Relaxed structures: MnCo2Si

In MnCo2Si, one Mn atom in 8 was replaced by Ru or W. All runs used one cell of 32 atoms, in which the atoms and the lattice relaxed.

Ru substituting for Mn in MnCo2Si (Fm-3m), 1 in 8, spin-polarized, relaxed in r2SCAN:
{"group": "Fm-3m", "cell": {"a": 11.225}, "sites": [["Co", "32f", 0.125, 0.125, 0.375], ["Co", "32f", 0.1254, 0.1254, 0.1254], ["Mn", "4b", 0, 0, 0.5], ["Mn", "24d", 0, 0.25, 0.25], ["Ru", "4a", 0, 0, 0], ["Si", "8c", 0.25, 0.25, 0.25], ["Si", "24e", 0, 0, 0.2533]]}

Ru substituting for Mn in MnCo2Si (Fm-3m), 1 in 8, spin-polarized, relaxed in PBEsol:
{"group": "Fm-3m", "cell": {"a": 11.163}, "sites": [["Co", "32f", 0.1248, 0.1248, 0.3752], ["Co", "32f", 0.1264, 0.1264, 0.1264], ["Mn", "4b", 0, 0, 0.5], ["Mn", "24d", 0, 0.25, 0.25], ["Ru", "4a", 0, 0, 0], ["Si", "8c", 0.25, 0.25, 0.25], ["Si", "24e", 0, 0, 0.2513]]}

W substituting for Mn in MnCo2Si (Fm-3m), 1 in 8, spin-polarized, relaxed in r2SCAN:
{"group": "Fm-3m", "cell": {"a": 11.243}, "sites": [["Co", "32f", 0.1247, 0.1247, 0.1247], ["Co", "32f", 0.1252, 0.1252, 0.3748], ["Mn", "4b", 0, 0, 0.5], ["Mn", "24d", 0, 0.25, 0.25], ["Si", "8c", 0.25, 0.25, 0.25], ["Si", "24e", 0, 0, 0.2545], ["W", "4a", 0, 0, 0]]}

W substituting for Mn in MnCo2Si (Fm-3m), 1 in 8, spin-polarized, relaxed in PBEsol:
{"group": "Fm-3m", "cell": {"a": 11.191}, "sites": [["Co", "32f", 0.1251, 0.1251, 0.3749], ["Co", "32f", 0.1253, 0.1253, 0.1253], ["Mn", "4b", 0, 0, 0.5], ["Mn", "24d", 0, 0.25, 0.25], ["Si", "8c", 0.25, 0.25, 0.25], ["Si", "24e", 0, 0, 0.254], ["W", "4a", 0, 0, 0]]}
